CoNi6O8 (I4/mmm)

The starting structure is that of Ni6MnO8 (Fm-3m), with Mn replaced by Co.

Method
VASP relaxed the atoms and the lattice in PBE+U, with PBE PAW potentials (O, Co, Ni_pv), a 520 eV cutoff, Gaussian smearing of 0.05 eV, U = 3.32 eV on Co d, U = 6.2 eV on Ni d and 5×5×5 k-points along the computed cell's own vectors. r2SCAN was run once at that geometry, with no U, from the same starting spins. The spins are collinear and spin–orbit coupling is left out, so no moment has an orbital part. An atom's moment is the part within a sphere round it, so the atoms' moments needn't add up to the cell's. In a test, such moments on V to Ni lay typically 0.2 to 0.4 μB from measured ordered moments. In a test, a search of spin orders like the one below ended with antiparallel spins for three in four known antiferromagnets, and with parallel ones for seven in eight ferromagnets.

Computing times, on virtual CPUs of a shared Intel Xeon server
Method | k-points | Work | Runs | Total CPU time
PBE+U (VASP) | 5×5×5 | 1 cell of 15 atoms, relaxed | 14 | 3.1 h
r2SCAN (VASP) | 5×5×5 | 1 cell of 15 atoms, fixed geometry | 1 | 27 min
A total includes any relaxation, mostly from another method's geometry, and further runs for band edges, spin states, other properties or references, whose cells and meshes can differ.

The relaxed crystal lies within 0.1 Å of the higher symmetry Fm-3m. In a test of crystals so near a higher symmetry, about one in twenty had stopped over 1 meV per atom short of its minimum. In a metal, r2SCAN tends to overstate moments. The PBE+U formation energy is against the pure elements, each relaxed by the same method but with no U on Co or Ni. It includes the fitted corrections of Wang et al. (2021) that the Materials Project uses: −0.687 eV for each O, −1.638 eV for each Co and −2.541 eV for each Ni. In a test on known compounds, such values lay typically 0.05 eV per atom from measured enthalpies, and over 0.18 in one case of ten. It doesn't show whether the crystal is stable against other compounds.

Structure
The crystal is tetragonal (I4/mmm). Its 15-atom cell in extended XYZ format, in Å:
15
Lattice="0 4.1717 4.1596 4.1717 0 4.1596 4.1717 4.1717 0" pbc="T T T"
O 4.172 4.172 6.414
O 4.172 6.433 4.16
O 4.172 1.911 4.16
O 1.911 4.172 4.16
O 6.433 4.172 4.16
O 4.172 4.172 1.906
O 2.086 2.086 2.08
O 6.258 6.258 6.239
Co 0 0 0
Ni 2.086 2.086 0
Ni 2.086 0 2.08
Ni 2.086 4.172 2.08
Ni 0 2.086 2.08
Ni 4.172 2.086 2.08
Ni 2.086 2.086 4.16

Spin moments in μB, in the same order of atoms:
PBE+U: 0.00 0.00 0.00 0.00 0.00 0.00 0.00 0.00 0.00 1.74 1.75 1.75 −1.75 −1.75 −1.74
r2SCAN: 0.00 −0.05 −0.05 0.05 0.05 0.00 0.00 0.00 0.00 1.59 1.61 1.61 −1.61 −1.61 −1.59

Results
Property | Method and value
Net spin moment of the 15-atom cell | PBE+U gives 0.00 μB, r2SCAN gives 0.00 μB
Formation energy | PBE+U gives −1.207 eV/atom
Volume | PBE+U gives 9.65 Å³ per atom

In PBE+U the state given has antiparallel spins that cancel, and no gap or one of under 0.1 eV. Its spins started with sizes of 3 μB on Ni. The crystal was first relaxed from a start with parallel spins, and two other patterns of signs were then tried at that geometry. The lower lay 15 meV per atom of Ni below the first state, so it was relaxed in its turn and is the one given. The first had antiparallel spins that don't cancel, with a net moment of 11.00 μB for this cell. An order that wasn't tried may lie lower. The relaxation kept the symmetry of the atoms and their starting spins. Any distortions of under 0.02 Å were then averaged out. The crystal started in the space group Fm-3m and ended in I4/mmm. That change may belong to this one state at 0 K, and need not be seen in a sample.